Tetragonal NbVC from first principles

NbVC was built from NbCrC (P4/nmm; itself made from NbCrN by substitution) by replacing Cr by V.

VASP relaxed the cell in r2SCAN, with PBE PAW potentials (C, V_sv, Nb_sv), a 520 eV cutoff, Gaussian smearing of 0.1 eV. A copy was also relaxed with PBEsol (VASP) and the machine-learned potential MACE-MPA-0.

Computing times, on virtual CPUs of a shared Intel Xeon server
Method | k-points | One run
r2SCAN (VASP) | 12×12×5 | 3.4 min on 1 CPU
PBEsol (VASP) | 12×12×5 | 86 s on 1 CPU
LAK (VASP) | 12×12×5 | 5.1 min on 1 CPU
MACE-MPA-0 | n/a | under 1 s on 1 CPU
One run is the wall time to compute the 6-atom cell from scratch, at fixed geometry with those k-points, plus any analysis of its bands, orbitals and charges, which differs between methods.

The formation energy's elemental references include diamond-cubic C. The density of states is a broadened average over interpolated bands, and can be 20% or more from the value at the Fermi level itself.

The crystal is tetragonal (P4/nmm). Its primitive cell in POSCAR format:
NbVC
1.0
3.1661 0 0
0 3.1661 0
0 0 7.304
C V Nb
2 2 2
Direct
0 0.5 0.1494
0.5 0 0.8506
0 0.5 0.4226
0.5 0 0.5774
0.5 0 0.149
0 0.5 0.851

Property | r2SCAN | PBEsol | MACE-MPA-0
Formation energy (eV/atom) | −0.585 | −0.525 | −0.436
Volume per atom (Å³) | 12.20 | 11.95 | 12.31
Bulk modulus (GPa) | n/a | n/a | 276
Density of states at E_F (states/eV per atom) | 0.41 | 0.44 | n/a

It has no band gap in r2SCAN, and the states at the Fermi level are mainly V d and Nb d.

At 0 K, MACE-MPA-0 finds no imaginary vibration in a supercell of 24 atoms.